Relaxed structures: SiC

The amount of Ge in SiC was varied, by putting it in place of one C atom (site 3 of 8) in cells of 64 and 16 atoms. In each cell the atoms and the lattice relaxed.

Ge substituting for C (site 3 of 8) in SiC (R3m), 3.12% Ge, relaxed in r2SCAN:
{"group": "R3m", "cell": {"a": 6.21, "c": 60.957}, "sites": [["C", "3a", 0, 0, 0.0125], ["C", "3a", 0, 0, 0.177], ["C", "3a", 0, 0, 0.386], ["C", "3a", 0, 0, 0.4687], ["C", "3a", 0, 0, 0.636], ["C", "3a", 0, 0, 0.7609], ["C", "3a", 0, 0, 0.8849], ["C", "9b", 0.0008, 0.5004, 0.3863], ["C", "9b", 0.0086, 0.5043, 0.6375], ["C", "9b", 0.1668, 0.3335, 0.094], ["C", "9b", 0.167, 0.334, 0.8021], ["C", "9b", 0.167, 0.3341, 0.3447], ["C", "9b", 0.1671, 0.3342, 0.5098], ["C", "9b", 0.1671, 0.3343, 0.5939], ["C", "9b", 0.1697, 0.3394, 0.2176], ["Ge", "3a", 0, 0, 0.2621], ["Si", "3a", 0, 0, 0.0431], ["Si", "3a", 0, 0, 0.2084], ["Si", "3a", 0, 0, 0.2975], ["Si", "3a", 0, 0, 0.4171], ["Si", "3a", 0, 0, 0.4997], ["Si", "3a", 0, 0, 0.6675], ["Si", "3a", 0, 0, 0.7919], ["Si", "3a", 0, 0, 0.9164], ["Si", "9b", 0.0002, 0.5001, 0.2924], ["Si", "9b", 0.0006, 0.5003, 0.4173], ["Si", "9b", 0.0053, 0.5027, 0.6684], ["Si", "9b", 0.1667, 0.3334, 0.1251], ["Si", "9b", 0.1669, 0.3338, 0.5407], ["Si", "9b", 0.167, 0.334, 0.3759], ["Si", "9b", 0.167, 0.3341, 0.8331], ["Si", "9b", 0.1829, 0.3657, 0.2486]]}

Ge substituting for C (site 3 of 8) in SiC (R3m), 3.12% Ge, relaxed in PBEsol:
{"group": "R3m", "cell": {"a": 6.207, "c": 60.964}, "sites": [["C", "3a", 0, 0, 0.0313], ["C", "3a", 0, 0, 0.114], ["C", "3a", 0, 0, 0.323], ["C", "3a", 0, 0, 0.4874], ["C", "3a", 0, 0, 0.6151], ["C", "3a", 0, 0, 0.7391], ["C", "3a", 0, 0, 0.864], ["C", "9b", 0.0003, 0.5001, 0.7393], ["C", "9b", 0.0007, 0.5004, 0.0313], ["C", "9b", 0.0009, 0.5005, 0.4886], ["C", "9b", 0.001, 0.5005, 0.3236], ["C", "9b", 0.0017, 0.5009, 0.2393], ["C", "9b", 0.0059, 0.5029, 0.6158], ["C", "9b", 0.1671, 0.3343, 0.447], ["C", "9b", 0.1714, 0.3427, 0.1958], ["Ge", "3a", 0, 0, 0.2376], ["Si", "3a", 0, 0, 0.0003], ["Si", "3a", 0, 0, 0.0829], ["Si", "3a", 0, 0, 0.202], ["Si", "3a", 0, 0, 0.2916], ["Si", "3a", 0, 0, 0.4568], ["Si", "3a", 0, 0, 0.5836], ["Si", "3a", 0, 0, 0.7081], ["Si", "3a", 0, 0, 0.8325], ["Si", "9b", 0.0001, 0.5001, 0.7083], ["Si", "9b", 0.0003, 0.5002, 0.2076], ["Si", "9b", 0.0009, 0.5004, 0.2927], ["Si", "9b", 0.0009, 0.5004, 0.0003], ["Si", "9b", 0.0009, 0.5005, 0.4575], ["Si", "9b", 0.0341, 0.5171, 0.5849], ["Si", "9b", 0.167, 0.334, 0.4161], ["Si", "9b", 0.1693, 0.3386, 0.1649]]}

Ge substituting for C (site 3 of 8) in SiC (R3m), 12.5% Ge, relaxed in r2SCAN:
16
Lattice="-1.5487 2.6825 0 1.5487 2.6825 0 -1.5487 -0.8942 -21.5954" pbc="T T T"
C -1.549 2.683 -21.256
Si -1.549 2.683 -19.367
C -1.549 0.894 -18.756
Si -1.549 0.894 -16.863
Ge -1.549 2.683 -15.268
Si -1.549 2.683 -12.83
C 0 1.788 -12.246
Si 0 1.788 -10.338
C 0 3.577 -9.722
Si 0 3.577 -7.83
C -1.549 2.683 -7.206
Si -1.549 2.683 -5.318
C 0 1.788 -4.695
Si 0 1.788 -2.802
C -1.549 2.683 -2.172
Si -1.549 2.683 -0.285

Ge substituting for C (site 3 of 8) in SiC (R3m), 12.5% Ge, relaxed in PBEsol:
16
Lattice="-1.5477 2.6808 0 1.5477 2.6808 0 -1.5477 -0.8936 -21.6016" pbc="T T T"
C -1.548 2.681 -21.263
Si -1.548 2.681 -19.375
C -1.548 0.894 -18.763
Si -1.548 0.894 -16.874
Ge -1.548 2.681 -15.269
Si -1.548 2.681 -12.826
C 0 1.787 -12.249
Si 0 1.787 -10.338
C 0 3.574 -9.724
Si 0 3.574 -7.831
C -1.548 2.681 -7.208
Si -1.548 2.681 -5.32
C 0 1.787 -4.696
Si 0 1.787 -2.804
C -1.548 2.681 -2.173
Si -1.548 2.681 -0.287
